Relaxed structures: ScTaO4

In ScTaO4, every Sc atom was replaced by La or Lu. Each began in the structure of ScTaO4, and the atoms and the lattice relaxed within its symmetry.

LuTaO4 (P-4m2), held on the lattice of ScTaO4, relaxed in PBE (VASP):
{"group": "P-4m2", "cell": {"a": 3.519, "c": 5.247}, "sites": [["Lu", "1a", 0, 0, 0], ["O", "2g", 0, 0.5, 0.2314], ["O", "2g", 0, 0.5, 0.686], ["Ta", "1c", 0.5, 0.5, 0.5]]}
